Relaxed structures: Mg2SeTe

Hydrostatic pressure was applied to Mg2SeTe. The atoms and the lattice relaxed at each pressure.

Mg2SeTe (R-3m), relaxed in LDA (Quantum ESPRESSO):
{"group": "R-3m", "cell": {"a": 3.978, "c": 19.491}, "sites": [["Mg", "6c", 0, 0, 0.2443], ["Se", "3b", 0, 0, 0.5], ["Te", "3a", 0, 0, 0]]}

Mg2SeTe (R-3m), at 1 GPa, relaxed in r2SCAN (VASP):
{"group": "R-3m", "cell": {"a": 4.014, "c": 19.684}, "sites": [["Mg", "6c", 0, 0, 0.2444], ["Se", "3b", 0, 0, 0.5], ["Te", "3a", 0, 0, 0]]}

Mg2SeTe (R-3m), at 1 GPa, relaxed in PBEsol (VASP):
{"group": "R-3m", "cell": {"a": 3.995, "c": 19.584}, "sites": [["Mg", "6c", 0, 0, 0.2443], ["Se", "3b", 0, 0, 0.5], ["Te", "3a", 0, 0, 0]]}

Mg2SeTe (R-3m), at 1 GPa, relaxed in LDA (Quantum ESPRESSO):
{"group": "R-3m", "cell": {"a": 3.957, "c": 19.386}, "sites": [["Mg", "6c", 0, 0, 0.2443], ["Se", "3b", 0, 0, 0.5], ["Te", "3a", 0, 0, 0]]}

Mg2SeTe (R-3m), at 2 GPa, relaxed in r2SCAN (VASP):
{"group": "R-3m", "cell": {"a": 3.993, "c": 19.582}, "sites": [["Mg", "6c", 0, 0, 0.2443], ["Se", "3b", 0, 0, 0.5], ["Te", "3a", 0, 0, 0]]}

Mg2SeTe (R-3m), at 2 GPa, relaxed in PBEsol (VASP):
{"group": "R-3m", "cell": {"a": 3.974, "c": 19.48}, "sites": [["Mg", "6c", 0, 0, 0.2442], ["Se", "3b", 0, 0, 0.5], ["Te", "3a", 0, 0, 0]]}

Mg2SeTe (R-3m), at 2 GPa, relaxed in LDA (Quantum ESPRESSO):
{"group": "R-3m", "cell": {"a": 3.938, "c": 19.289}, "sites": [["Mg", "6c", 0, 0, 0.2442], ["Se", "3b", 0, 0, 0.5], ["Te", "3a", 0, 0, 0]]}

Mg2SeTe (R-3m), at 4 GPa, relaxed in r2SCAN (VASP):
{"group": "R-3m", "cell": {"a": 3.955, "c": 19.396}, "sites": [["Mg", "6c", 0, 0, 0.2442], ["Se", "3b", 0, 0, 0.5], ["Te", "3a", 0, 0, 0]]}

Mg2SeTe (R-3m), at 4 GPa, relaxed in PBEsol (VASP):
{"group": "R-3m", "cell": {"a": 3.936, "c": 19.292}, "sites": [["Mg", "6c", 0, 0, 0.2441], ["Se", "3b", 0, 0, 0.5], ["Te", "3a", 0, 0, 0]]}

Mg2SeTe (R-3m), at 4 GPa, relaxed in LDA (Quantum ESPRESSO):
{"group": "R-3m", "cell": {"a": 3.902, "c": 19.111}, "sites": [["Mg", "6c", 0, 0, 0.2441], ["Se", "3b", 0, 0, 0.5], ["Te", "3a", 0, 0, 0]]}
